CaMgRh2O2 (Fmmm)

CaMgRh2O2 was built from CaRhN (P42/mmc) by replacing 50% of the Ca by Mg in an ordered pattern, then replacing N by O.

Our DFT code relaxed the cell in PBEsol, with our DFT code's soft PAW datasets, plane waves to 420 eV, Gaussian smearing of 0.1 eV. A copy was also relaxed with the hybrid HSE06 (our DFT code) and the machine-learned potential SevenNet-l3i5.

Computing times, on virtual CPUs of a shared AMD EPYC server
Method | k-points | One run
PBEsol (our DFT code) | 7×7×7 | 68 s on 1 CPU
r2SCAN (our DFT code) | 7×7×7 | 55 s on 1 CPU
MS-PBEl (VASP) | 7×7×7 | not given
HSE06 (our DFT code) | 7×7×7 | 3.2 min on 12 CPUs
HISS (our DFT code) | 7×7×7 | 2.1 min on 12 CPUs
SevenNet-l3i5 | n/a | under 1 s on 1 CPU
One run is the wall time to compute the 12-atom cell from scratch, at fixed geometry with those k-points, plus any analysis of its bands, orbitals and charges, which differs between methods.

A machine-learned potential finds that this structure, once disturbed, distorts and gains at least 84 meV per atom. Relaxed with PBEsol (GPAW) in place of PBEsol (our DFT code), this cell has proportions that differ by 3%, so its geometry is uncertain. HSE06 tends to make a metal's bands too wide and its moments too large, so a GGA is often nearer to measurement. The density of states is a broadened average over interpolated bands, and can be 20% or more from the value at the Fermi level itself.

{"space_group": "Fmmm (No. 69)", "abc_angstrom": [7.056, 8.067, 11.851], "angles": [90, 90, 90], "sites": [["O", "8d", 0.25, 0, 0.25], ["O", "8h", 0, 0.3408, 0], ["Mg", "8i", 0, 0, 0.3705], ["Ca", "8i", 0, 0, 0.1268], ["Rh", "8f", 0.25, 0.25, 0.25], ["Rh", "8e", 0.25, 0.25, 0]]}

Formation energy (eV/atom): PBEsol gives −1.041, HSE06 gives −1.128, SevenNet-l3i5 gives −1.004
Volume per atom (Å³): PBEsol gives 14.05, HSE06 gives 14.28, SevenNet-l3i5 gives 15.19
Density of states within 0.4 eV of E_F (states/eV per atom): PBEsol gives 0.69, HSE06 gives 0.29
Highest phonon at Γ (cm⁻¹): PBEsol gives 737, HSE06 gives 710, SevenNet-l3i5 gives 644

It has no band gap in PBEsol, and the states at the Fermi level are mainly Rh d. It has none in HSE06 or HISS either.

At 0 K, PBEsol finds it unstable, with imaginary vibration at the zone centre (down to 176i cm⁻¹).